Relaxed structures: Hf5Ga

In Hf5Ga, one Ga atom in 6 was replaced by Li, Ge or Pb. All runs used one cell of 36 atoms, in which the atoms and the lattice relaxed.

Li substituting for Ga in Hf5Ga (Cmmm), 1 in 6, relaxed in r2SCAN:
{"group": "Cmmm", "cell": {"a": 13.09, "b": 13.188, "c": 8.69}, "sites": [["Ga", "2d", 0, 0, 0.5], ["Ga", "4g", 0.168, 0.5, 0], ["Ga", "4h", 0.1664, 0.5, 0.5], ["Hf", "4i", 0, 0.3345, 0], ["Hf", "4j", 0, 0.3371, 0.5], ["Hf", "4l", 0, 0.5, 0.2479], ["Hf", "8n", 0, 0.1656, 0.2544], ["Hf", "8o", 0.1677, 0, 0.2524], ["Hf", "8p", 0.168, 0.1652, 0], ["Hf", "8q", 0.1677, 0.1642, 0.5], ["Hf", "16r", 0.1666, 0.3366, 0.2494], ["Li", "2a", 0, 0, 0]]}

Li substituting for Ga in Hf5Ga (Cmmm), 1 in 6, relaxed in PBEsol:
{"group": "Cmmm", "cell": {"a": 12.94, "b": 13.063, "c": 8.598}, "sites": [["Ga", "2d", 0, 0, 0.5], ["Ga", "4g", 0.1682, 0.5, 0], ["Ga", "4h", 0.1663, 0.5, 0.5], ["Hf", "4i", 0, 0.3352, 0], ["Hf", "4j", 0, 0.3374, 0.5], ["Hf", "4l", 0, 0.5, 0.2476], ["Hf", "8n", 0, 0.1655, 0.2546], ["Hf", "8o", 0.1674, 0, 0.2519], ["Hf", "8p", 0.1679, 0.165, 0], ["Hf", "8q", 0.1676, 0.1638, 0.5], ["Hf", "16r", 0.1667, 0.3373, 0.2492], ["Li", "2a", 0, 0, 0]]}

Li substituting for Ga in Hf5Ga (Cmmm), 1 in 6, relaxed in HSE06:
{"group": "Cmmm", "cell": {"a": 13.196, "b": 13.258, "c": 8.755}, "sites": [["Ga", "2d", 0, 0, 0.5], ["Ga", "4g", 0.1679, 0.5, 0], ["Ga", "4h", 0.1669, 0.5, 0.5], ["Hf", "4i", 0, 0.333, 0], ["Hf", "4j", 0, 0.336, 0.5], ["Hf", "4l", 0, 0.5, 0.2476], ["Hf", "8n", 0, 0.1663, 0.2544], ["Hf", "8o", 0.1677, 0, 0.2526], ["Hf", "8p", 0.1679, 0.1664, 0], ["Hf", "8q", 0.1677, 0.1654, 0.5], ["Hf", "16r", 0.1667, 0.3357, 0.2495], ["Li", "2a", 0, 0, 0]]}

Ge substituting for Ga in Hf5Ga (Cmmm), 1 in 6, relaxed in r2SCAN:
{"group": "Cmmm", "cell": {"a": 12.991, "b": 13.372, "c": 8.585}, "sites": [["Ga", "2d", 0, 0, 0.5], ["Ga", "4g", 0.1665, 0.5, 0], ["Ga", "4h", 0.1673, 0.5, 0.5], ["Ge", "2a", 0, 0, 0], ["Hf", "4i", 0, 0.336, 0], ["Hf", "4j", 0, 0.3354, 0.5], ["Hf", "4l", 0, 0.5, 0.2504], ["Hf", "8n", 0, 0.1634, 0.248], ["Hf", "8o", 0.166, 0, 0.2492], ["Hf", "8p", 0.1656, 0.1655, 0], ["Hf", "8q", 0.1663, 0.1651, 0.5], ["Hf", "16r", 0.1671, 0.3375, 0.2501]]}

Ge substituting for Ga in Hf5Ga (Cmmm), 1 in 6, relaxed in PBEsol:
{"group": "Cmmm", "cell": {"a": 12.862, "b": 13.178, "c": 8.531}, "sites": [["Ga", "2d", 0, 0, 0.5], ["Ga", "4g", 0.1661, 0.5, 0], ["Ga", "4h", 0.1672, 0.5, 0.5], ["Ge", "2a", 0, 0, 0], ["Hf", "4i", 0, 0.3365, 0], ["Hf", "4j", 0, 0.3361, 0.5], ["Hf", "4l", 0, 0.5, 0.2508], ["Hf", "8n", 0, 0.1626, 0.2481], ["Hf", "8o", 0.1665, 0, 0.2492], ["Hf", "8p", 0.1658, 0.1641, 0], ["Hf", "8q", 0.1663, 0.1641, 0.5], ["Hf", "16r", 0.1669, 0.3372, 0.2501]]}

Ge substituting for Ga in Hf5Ga (Cmmm), 1 in 6, relaxed in HSE06:
{"group": "Cmmm", "cell": {"a": 13.107, "b": 13.479, "c": 8.621}, "sites": [["Ga", "2d", 0, 0, 0.5], ["Ga", "4g", 0.1669, 0.5, 0], ["Ga", "4h", 0.1676, 0.5, 0.5], ["Ge", "2a", 0, 0, 0], ["Hf", "4i", 0, 0.335, 0], ["Hf", "4j", 0, 0.3342, 0.5], ["Hf", "4l", 0, 0.5, 0.2502], ["Hf", "8n", 0, 0.1648, 0.2471], ["Hf", "8o", 0.1651, 0, 0.2485], ["Hf", "8p", 0.1651, 0.1676, 0], ["Hf", "8q", 0.1662, 0.1665, 0.5], ["Hf", "16r", 0.1675, 0.3375, 0.2505]]}

Pb substituting for Ga in Hf5Ga (Cmmm), 1 in 6, relaxed in r2SCAN:
{"group": "Cmmm", "cell": {"a": 13.048, "b": 13.519, "c": 8.578}, "sites": [["Ga", "2d", 0, 0, 0.5], ["Ga", "4g", 0.1688, 0.5, 0], ["Ga", "4h", 0.1671, 0.5, 0.5], ["Hf", "4i", 0, 0.3372, 0], ["Hf", "4j", 0, 0.337, 0.5], ["Hf", "4l", 0, 0.5, 0.2497], ["Hf", "8n", 0, 0.1698, 0.2559], ["Hf", "8o", 0.1679, 0, 0.258], ["Hf", "8p", 0.167, 0.1699, 0], ["Hf", "8q", 0.1673, 0.1681, 0.5], ["Hf", "16r", 0.1676, 0.3391, 0.2481], ["Pb", "2a", 0, 0, 0]]}

Pb substituting for Ga in Hf5Ga (Cmmm), 1 in 6, relaxed in PBEsol:
{"group": "Cmmm", "cell": {"a": 12.914, "b": 13.299, "c": 8.54}, "sites": [["Ga", "2d", 0, 0, 0.5], ["Ga", "4g", 0.1678, 0.5, 0], ["Ga", "4h", 0.1655, 0.5, 0.5], ["Hf", "4i", 0, 0.3375, 0], ["Hf", "4j", 0, 0.337, 0.5], ["Hf", "4l", 0, 0.5, 0.2495], ["Hf", "8n", 0, 0.1673, 0.2568], ["Hf", "8o", 0.1698, 0, 0.2584], ["Hf", "8p", 0.1683, 0.1675, 0], ["Hf", "8q", 0.1684, 0.1663, 0.5], ["Hf", "16r", 0.1665, 0.3382, 0.2482], ["Pb", "2a", 0, 0, 0]]}
